RbKAl2Cl8 (Cmmm)

This crystal was derived from RbKAl2F8 (Cmmm; itself made from RbAlF4 by substitution) by replacing F by Cl.

How was it computed?
The geometry is from PBEsol (VASP, 520 eV cutoff) under symmetry constraints. Single-point runs followed with the hybrid HSE06+D3(BJ) (our DFT code). Values from the machine-learned potential SevenNet-0 follow a separate relaxation.

Computing times, on virtual CPUs of a shared Intel Xeon (Granite Rapids) server
Method | k-points | One run
PBEsol (VASP) | 4×4×4 | not given
r2SCAN+rVV10 (our DFT code) | 4×4×4 | 90 s on 1 CPU
HSE06+D3(BJ) (our DFT code) | 3×3×2 | 4.1 min on 4 CPUs
SevenNet-0 | n/a | under 1 s on 1 CPU
One run is the wall time to compute the 12-atom cell from scratch, at fixed geometry with those k-points, plus any analysis of its bands, orbitals and charges, which differs between methods.

A machine-learned potential finds that this structure, once disturbed, distorts and gains at least 144 meV per atom.

Where are the atoms?
The crystal is orthorhombic (Cmmm). Its primitive cell in POSCAR format:
RbKAl2Cl8
1.0
-4.5121 4.5124 0
4.5121 4.5124 0
0 0 -7.624
Cl Al K Rb
8 2 1 1
Direct
0.5 0 0.7031
0 0.5 0.2969
0.5 0 0.2969
0 0.5 0.7031
0.676 0.676 0
0.1761 0.8239 0
0.8239 0.1761 0
0.324 0.324 0
0.5 0 0
0 0.5 0
0.5 0.5 0.5
0 0 0.5

Rb has 8 Cl at 3.55 Å; K has 8 Cl at 3.55 Å; Al has 6 Cl at 2.26 to 2.35 Å.

What is known of its stability?
At 0 K, PBEsol in our DFT code finds it unstable, with imaginary vibration at the zone centre (down to 58i cm⁻¹).

What does the calculation predict?
Band gap (eV): PBEsol gives 3.67, HSE06+D3(BJ) gives 5.10
Formation energy (eV/atom): PBEsol gives −1.664, SevenNet-0 gives −1.694
Volume per atom (Å³): PBEsol gives 25.87, SevenNet-0 gives 27.44
Harmonic-mean electron mass (m_e): PBEsol gives 0.479
Harmonic-mean hole mass (m_e): PBEsol gives 3.12
Highest TO phonon at Γ (cm⁻¹): SevenNet-0 gives 441

In PBEsol the gap is direct; the valence edge is mainly Cl p; the conduction edge is mainly Al s and Cl p.